Crystal record: Bi2NiAlO6 (P4/mmm)

This crystal was built from La2FeAlO6 (P4/mmm; itself made from LaAlO3 by substitution) by replacing La by Bi, then replacing Fe by Ni.

VASP relaxed the cell in PBE, with PBE PAW potentials (O, Al, Ni, Bi_d), a 520 eV cutoff, Gaussian smearing of 0.1 eV. A copy was also relaxed with the machine-learned potential SevenNet-l3i5.

Computing times, on virtual CPUs of a shared server
Method | k-points | One run
PBE (VASP) | 9×9×4 | 3.2 min on 2 CPUs
SevenNet-l3i5 | n/a | under 1 s on 1 CPU
One run is the wall time to compute the 10-atom cell from scratch, at fixed geometry with those k-points, plus any analysis of its bands, orbitals and charges, which differs between methods.

A machine-learned potential finds that this structure, once disturbed, distorts and gains at least 121 meV per atom. The density of states is a broadened average over interpolated bands, and can be 20% or more from the value at the Fermi level itself. PBE often misses the gap of magnetic compounds like this one. The spins were started parallel, and another order may lie lower.

data_Bi2NiAlO6
_symmetry_space_group_name_H-M 'P4/mmm'
_symmetry_Int_Tables_number 123
_cell_length_a 3.823
_cell_length_b 3.823
_cell_length_c 7.559
_cell_angle_alpha 90
_cell_angle_beta 90
_cell_angle_gamma 90
loop_
_atom_site_label
_atom_site_fract_x
_atom_site_fract_y
_atom_site_fract_z
O1 0 0 0.2487
O2 0 0.5 0
O3 0 0.5 0.5
Al1 0 0 0.5
Ni1 0 0 0
Bi1 0.5 0.5 0.2461

At 0 K, SevenNet-l3i5 finds it unstable, with imaginary vibration at the zone centre (down to 193i cm⁻¹).

Property | PBE | SevenNet-l3i5
Formation energy (eV/atom) | −1.421 | n/a
Spin moment per atom (μB) | 0.02 | n/a
Volume per atom (Å³) | 11.05 | 10.99
Density of states at E_F (states/eV per atom) | 0.10 | n/a

It has no band gap in PBE, and the states at the Fermi level are mainly Ni d.